Relaxed structures: Mo3Rh2Ni

In Mo3Rh2Ni, every Ni atom was replaced by Co or Pt. Each began in the structure of Mo3Rh2Ni, and the atoms and the lattice relaxed within its symmetry.

Mo3Rh2Ni (P-6m2), relaxed in vdW-DF3-opt2 (Quantum ESPRESSO):
{"group": "P-6m2", "cell": {"a": 2.734, "c": 13.065}, "sites": [["Mo", "1d", "1/3", "2/3", 0.5], ["Mo", "2h", "1/3", "2/3", 0.1599], ["Ni", "1e", "2/3", "1/3", 0], ["Rh", "2i", "2/3", "1/3", 0.3299]]}

Mo3Rh2Ni (P-6m2), relaxed in LDA (VASP):
{"group": "P-6m2", "cell": {"a": 2.703, "c": 12.922}, "sites": [["Mo", "1d", "1/3", "2/3", 0.5], ["Mo", "2h", "1/3", "2/3", 0.1597], ["Ni", "1e", "2/3", "1/3", 0], ["Rh", "2i", "2/3", "1/3", 0.3298]]}

Mo3Rh2Co (P-6m2), spin-polarized, relaxed in PBEsol (our DFT code):
{"group": "P-6m2", "cell": {"a": 2.719, "c": 12.934}, "sites": [["Co", "1e", "2/3", "1/3", 0], ["Mo", "1d", "1/3", "2/3", 0.5], ["Mo", "2h", "1/3", "2/3", 0.1577], ["Rh", "2i", "2/3", "1/3", 0.3293]]}

Mo3Rh2Co (P-6m2), spin-polarized, relaxed in LDA (VASP):
{"group": "P-6m2", "cell": {"a": 2.705, "c": 12.826}, "sites": [["Co", "1e", "2/3", "1/3", 0], ["Mo", "1d", "1/3", "2/3", 0.5], ["Mo", "2h", "1/3", "2/3", 0.1568], ["Rh", "2i", "2/3", "1/3", 0.329]]}

Mo3Rh2Co (P-6m2), spin-polarized, relaxed in HSE06 (our DFT code) (doubtful):
{"group": "P-6m2", "cell": {"a": 2.734, "c": 13.124}, "sites": [["Co", "1e", "2/3", "1/3", 0], ["Mo", "1d", "1/3", "2/3", 0.5], ["Mo", "2h", "1/3", "2/3", 0.1658], ["Rh", "2i", "2/3", "1/3", 0.3323]]}

Mo3Rh2Pt (P-6m2), relaxed in PBEsol (our DFT code):
{"group": "P-6m2", "cell": {"a": 2.755, "c": 13.262}, "sites": [["Mo", "1d", "1/3", "2/3", 0.5], ["Mo", "2h", "1/3", "2/3", 0.1705], ["Pt", "1e", "2/3", "1/3", 0], ["Rh", "2i", "2/3", "1/3", 0.3348]]}

Mo3Rh2Pt (P-6m2), relaxed in vdW-DF3-opt2 (Quantum ESPRESSO):
{"group": "P-6m2", "cell": {"a": 2.77, "c": 13.323}, "sites": [["Mo", "1d", "1/3", "2/3", 0.5], ["Mo", "2h", "1/3", "2/3", 0.1705], ["Pt", "1e", "2/3", "1/3", 0], ["Rh", "2i", "2/3", "1/3", 0.3348]]}

Mo3Rh2Pt (P-6m2), relaxed in LDA (VASP):
{"group": "P-6m2", "cell": {"a": 2.74, "c": 13.196}, "sites": [["Mo", "1d", "1/3", "2/3", 0.5], ["Mo", "2h", "1/3", "2/3", 0.1708], ["Pt", "1e", "2/3", "1/3", 0], ["Rh", "2i", "2/3", "1/3", 0.3349]]}

Mo3Rh2Pt (P-6m2), relaxed in HSE06 (our DFT code):
{"group": "P-6m2", "cell": {"a": 2.763, "c": 13.194}, "sites": [["Mo", "1d", "1/3", "2/3", 0.5], ["Mo", "2h", "1/3", "2/3", 0.1708], ["Pt", "1e", "2/3", "1/3", 0], ["Rh", "2i", "2/3", "1/3", 0.3346]]}

Mo3Rh2Pt (P-6m2), held on the lattice of Mo3Rh2Ni, relaxed in r2SCAN (our DFT code):
{"group": "P-6m2", "cell": {"a": 2.731, "c": 13.088}, "sites": [["Mo", "1d", "1/3", "2/3", 0.5], ["Mo", "2h", "1/3", "2/3", 0.1706], ["Pt", "1e", "2/3", "1/3", 0], ["Rh", "2i", "2/3", "1/3", 0.3349]]}

Mo3Rh2Pt (P-6m2), held on the lattice of Mo3Rh2Ni, relaxed in PBEsol (our DFT code):
{"group": "P-6m2", "cell": {"a": 2.718, "c": 13.013}, "sites": [["Mo", "1d", "1/3", "2/3", 0.5], ["Mo", "2h", "1/3", "2/3", 0.1705], ["Pt", "1e", "2/3", "1/3", 0], ["Rh", "2i", "2/3", "1/3", 0.3349]]}

Mo3Rh2Pt (P-6m2), held on the lattice of Mo3Rh2Ni, relaxed in LDA (VASP):
{"group": "P-6m2", "cell": {"a": 2.703, "c": 12.923}, "sites": [["Mo", "1d", "1/3", "2/3", 0.5], ["Mo", "2h", "1/3", "2/3", 0.1708], ["Pt", "1e", "2/3", "1/3", 0], ["Rh", "2i", "2/3", "1/3", 0.335]]}

Mo3Rh2Pt (P-6m2), held on the lattice of Mo3Rh2Ni, relaxed in HSE06 (our DFT code):
{"group": "P-6m2", "cell": {"a": 2.718, "c": 13.01}, "sites": [["Mo", "1d", "1/3", "2/3", 0.5], ["Mo", "2h", "1/3", "2/3", 0.1708], ["Pt", "1e", "2/3", "1/3", 0], ["Rh", "2i", "2/3", "1/3", 0.3348]]}
